Relaxed structures: SiGeCl4

Biaxial strain was applied to SiGeCl4 in the (100) plane. Positive strain is tensile. Indices refer to the conventional cell of the ordered crystal (Pmn21). The atoms and the rest of the lattice relaxed, so that the only stress is the imposed one.

SiGeCl4 (Pmn21), +1% biaxial strain in the (100) plane, relaxed in HSE06+D3 (VASP):
{"group": "Pmn2_1", "cell": {"a": 4.079, "b": 6.862, "c": 13.282}, "sites": [["Cl", "2a", 0, 0.0348, 0.1553], ["Cl", "2a", 0, 0.4421, 0.594], ["Cl", "2a", 0, 0.5606, 0.3397], ["Cl", "2a", 0, 0.9181, 0.9099], ["Ge", "2a", 0, 0.6797, 0.4891], ["Si", "2a", 0, 0.1391, 0.0119]]}

SiGeCl4 (Pmn21), +1% biaxial strain in the (100) plane, relaxed in rVV10 (our DFT code):
{"group": "Pmn2_1", "cell": {"a": 4.128, "b": 6.491, "c": 12.793}, "sites": [["Cl", "2a", 0, 0.0335, 0.1658], ["Cl", "2a", 0, 0.4134, 0.5983], ["Cl", "2a", 0, 0.549, 0.3282], ["Cl", "2a", 0, 0.8987, 0.9066], ["Ge", "2a", 0, 0.6715, 0.4878], ["Si", "2a", 0, 0.137, 0.0133]]}

SiGeCl4 (Pmn21), +1% biaxial strain in the (100) plane, relaxed in r2SCAN+D3(BJ) (our DFT code):
{"group": "Pmn2_1", "cell": {"a": 4.063, "b": 6.596, "c": 12.978}, "sites": [["Cl", "2a", 0, 0.0363, 0.1611], ["Cl", "2a", 0, 0.4244, 0.5952], ["Cl", "2a", 0, 0.5552, 0.3338], ["Cl", "2a", 0, 0.9079, 0.9086], ["Ge", "2a", 0, 0.6741, 0.4884], ["Si", "2a", 0, 0.1392, 0.0129]]}

SiGeCl4 (Pmn21), +1% biaxial strain in the (100) plane, relaxed in LDA (CP2K):
{"group": "Pmn2_1", "cell": {"a": 3.994, "b": 6.281, "c": 12.453}, "sites": [["Cl", "2a", 0, 0.0315, 0.1681], ["Cl", "2a", 0, 0.4102, 0.5985], ["Cl", "2a", 0, 0.5499, 0.3271], ["Cl", "2a", 0, 0.8939, 0.905], ["Ge", "2a", 0, 0.6692, 0.4877], ["Si", "2a", 0, 0.1364, 0.0135]]}

SiGeCl4 (Pmn21), +2% biaxial strain in the (100) plane, relaxed in HSE06+D3 (VASP):
{"group": "Pmn2_1", "cell": {"a": 4.074, "b": 6.93, "c": 13.414}, "sites": [["Cl", "2a", 0, 0.0338, 0.1535], ["Cl", "2a", 0, 0.4466, 0.5935], ["Cl", "2a", 0, 0.563, 0.3415], ["Cl", "2a", 0, 0.92, 0.9104], ["Ge", "2a", 0, 0.6816, 0.4894], ["Si", "2a", 0, 0.1384, 0.0117]]}

SiGeCl4 (Pmn21), +2% biaxial strain in the (100) plane, relaxed in rVV10 (our DFT code):
{"group": "Pmn2_1", "cell": {"a": 4.118, "b": 6.556, "c": 12.919}, "sites": [["Cl", "2a", 0, 0.032, 0.1639], ["Cl", "2a", 0, 0.418, 0.5977], ["Cl", "2a", 0, 0.551, 0.33], ["Cl", "2a", 0, 0.9003, 0.9072], ["Ge", "2a", 0, 0.6732, 0.488], ["Si", "2a", 0, 0.136, 0.0131]]}

SiGeCl4 (Pmn21), +2% biaxial strain in the (100) plane, relaxed in r2SCAN+D3(BJ) (our DFT code):
{"group": "Pmn2_1", "cell": {"a": 4.058, "b": 6.661, "c": 13.106}, "sites": [["Cl", "2a", 0, 0.0355, 0.1592], ["Cl", "2a", 0, 0.4286, 0.5945], ["Cl", "2a", 0, 0.5572, 0.3357], ["Cl", "2a", 0, 0.9099, 0.9093], ["Ge", "2a", 0, 0.6757, 0.4886], ["Si", "2a", 0, 0.1387, 0.0127]]}

SiGeCl4 (Pmn21), +2% biaxial strain in the (100) plane, relaxed in LDA (CP2K):
{"group": "Pmn2_1", "cell": {"a": 3.984, "b": 6.343, "c": 12.576}, "sites": [["Cl", "2a", 0, 0.0317, 0.1662], ["Cl", "2a", 0, 0.4126, 0.5978], ["Cl", "2a", 0, 0.5501, 0.329], ["Cl", "2a", 0, 0.8976, 0.9058], ["Ge", "2a", 0, 0.6689, 0.488], ["Si", "2a", 0, 0.1375, 0.0133]]}

SiGeCl4 (Pmn21), +3% biaxial strain in the (100) plane, relaxed in HSE06+D3 (VASP):
{"group": "Pmn2_1", "cell": {"a": 4.071, "b": 6.998, "c": 13.545}, "sites": [["Cl", "2a", 0, 0.0486, 0.1523], ["Cl", "2a", 0, 0.4352, 0.5918], ["Cl", "2a", 0, 0.5532, 0.3427], ["Cl", "2a", 0, 0.9356, 0.9118], ["Ge", "2a", 0, 0.6692, 0.4894], ["Si", "2a", 0, 0.1523, 0.0119]]}

SiGeCl4 (Pmn21), +3% biaxial strain in the (100) plane, relaxed in rVV10 (our DFT code):
{"group": "Pmn2_1", "cell": {"a": 4.11, "b": 6.62, "c": 13.046}, "sites": [["Cl", "2a", 0, 0.0307, 0.162], ["Cl", "2a", 0, 0.4224, 0.597], ["Cl", "2a", 0, 0.5531, 0.3319], ["Cl", "2a", 0, 0.902, 0.9079], ["Ge", "2a", 0, 0.675, 0.4882], ["Si", "2a", 0, 0.1352, 0.0129]]}

SiGeCl4 (Pmn21), +3% biaxial strain in the (100) plane, relaxed in r2SCAN+D3(BJ) (our DFT code):
{"group": "Pmn2_1", "cell": {"a": 4.053, "b": 6.726, "c": 13.235}, "sites": [["Cl", "2a", 0, 0.0334, 0.1573], ["Cl", "2a", 0, 0.4338, 0.5941], ["Cl", "2a", 0, 0.5596, 0.3376], ["Cl", "2a", 0, 0.9112, 0.9098], ["Ge", "2a", 0, 0.6781, 0.4889], ["Si", "2a", 0, 0.1374, 0.0124]]}

SiGeCl4 (Pmn21), +3% biaxial strain in the (100) plane, relaxed in LDA (CP2K):
{"group": "Pmn2_1", "cell": {"a": 3.975, "b": 6.405, "c": 12.7}, "sites": [["Cl", "2a", 0, 0.0152, 0.1637], ["Cl", "2a", 0, 0.4327, 0.598], ["Cl", "2a", 0, 0.5642, 0.3313], ["Cl", "2a", 0, 0.8848, 0.906], ["Ge", "2a", 0, 0.6852, 0.4883], ["Si", "2a", 0, 0.1219, 0.0127]]}

SiGeCl4 (Pmn21), +3% biaxial strain in the (100) plane, other dimensions held, relaxed in HSE06+D3 (VASP):
{"group": "Pmn2_1", "cell": {"a": 4.084, "b": 6.998, "c": 13.545}, "sites": [["Cl", "2a", 0, 0.0472, 0.1521], ["Cl", "2a", 0, 0.437, 0.5921], ["Cl", "2a", 0, 0.5543, 0.3429], ["Cl", "2a", 0, 0.9346, 0.9116], ["Ge", "2a", 0, 0.6708, 0.4895], ["Si", "2a", 0, 0.1512, 0.0118]]}

SiGeCl4 (Pmn21), +3% biaxial strain in the (100) plane, other dimensions held, relaxed in rVV10 (our DFT code):
{"group": "Pmn2_1", "cell": {"a": 4.139, "b": 6.62, "c": 13.046}, "sites": [["Cl", "2a", 0, 0.0324, 0.162], ["Cl", "2a", 0, 0.4212, 0.5969], ["Cl", "2a", 0, 0.5524, 0.3319], ["Cl", "2a", 0, 0.9038, 0.9079], ["Ge", "2a", 0, 0.6742, 0.4884], ["Si", "2a", 0, 0.1372, 0.0129]]}

SiGeCl4 (Pmn21), +3% biaxial strain in the (100) plane, other dimensions held, relaxed in r2SCAN+D3(BJ) (our DFT code):
{"group": "Pmn2_1", "cell": {"a": 4.07, "b": 6.726, "c": 13.235}, "sites": [["Cl", "2a", 0, 0.0348, 0.1572], ["Cl", "2a", 0, 0.4328, 0.5941], ["Cl", "2a", 0, 0.5587, 0.3377], ["Cl", "2a", 0, 0.9128, 0.9097], ["Ge", "2a", 0, 0.6773, 0.4889], ["Si", "2a", 0, 0.139, 0.0124]]}

SiGeCl4 (Pmn21), +3% biaxial strain in the (100) plane, other dimensions held, relaxed in LDA (CP2K):
{"group": "Pmn2_1", "cell": {"a": 4.005, "b": 6.405, "c": 12.7}, "sites": [["Cl", "2a", 0, 0.0211, 0.1638], ["Cl", "2a", 0, 0.427, 0.5977], ["Cl", "2a", 0, 0.5601, 0.3313], ["Cl", "2a", 0, 0.8909, 0.9061], ["Ge", "2a", 0, 0.6803, 0.4884], ["Si", "2a", 0, 0.1282, 0.0128]]}
